Relaxed structures: FeNi6

In FeNi6, every Fe atom was replaced by Mn or Pd. Each began in the structure of FeNi6, and the atoms and the lattice relaxed within its symmetry.

FeNi6 (R-3m), spin-polarized, relaxed in PBEsol (VASP):
{"group": "R-3m", "cell": {"a": 2.456, "c": 42.194}, "sites": [["Fe", "3b", 0, 0, 0.5], ["Ni", "6c", 0, 0, 0.0709], ["Ni", "6c", 0, 0, 0.2145], ["Ni", "6c", 0, 0, 0.3569]]}

MnNi6 (R-3m), spin-polarized, relaxed in PBEsol (VASP):
{"group": "R-3m", "cell": {"a": 2.441, "c": 42.077}, "sites": [["Mn", "3b", 0, 0, 0.5], ["Ni", "6c", 0, 0, 0.0713], ["Ni", "6c", 0, 0, 0.2137], ["Ni", "6c", 0, 0, 0.3571]]}

PdNi6 (R-3m), spin-polarized, relaxed in r2SCAN (VASP):
{"group": "R-3m", "cell": {"a": 2.537, "c": 42.692}, "sites": [["Ni", "6c", 0, 0, 0.0694], ["Ni", "6c", 0, 0, 0.2183], ["Ni", "6c", 0, 0, 0.3565], ["Pd", "3b", 0, 0, 0.5]]}

PdNi6 (R-3m), held on the lattice of FeNi6, spin-polarized, relaxed in r2SCAN (VASP):
{"group": "R-3m", "cell": {"a": 2.474, "c": 42.453}, "sites": [["Ni", "6c", 0, 0, 0.0693], ["Ni", "6c", 0, 0, 0.2183], ["Ni", "6c", 0, 0, 0.3564], ["Pd", "3b", 0, 0, 0.5]]}

PdNi6 (R-3m), held on the lattice of FeNi6, spin-polarized, relaxed in PBEsol (VASP):
{"group": "R-3m", "cell": {"a": 2.455, "c": 42.191}, "sites": [["Ni", "6c", 0, 0, 0.0693], ["Ni", "6c", 0, 0, 0.2181], ["Ni", "6c", 0, 0, 0.3565], ["Pd", "3b", 0, 0, 0.5]]}
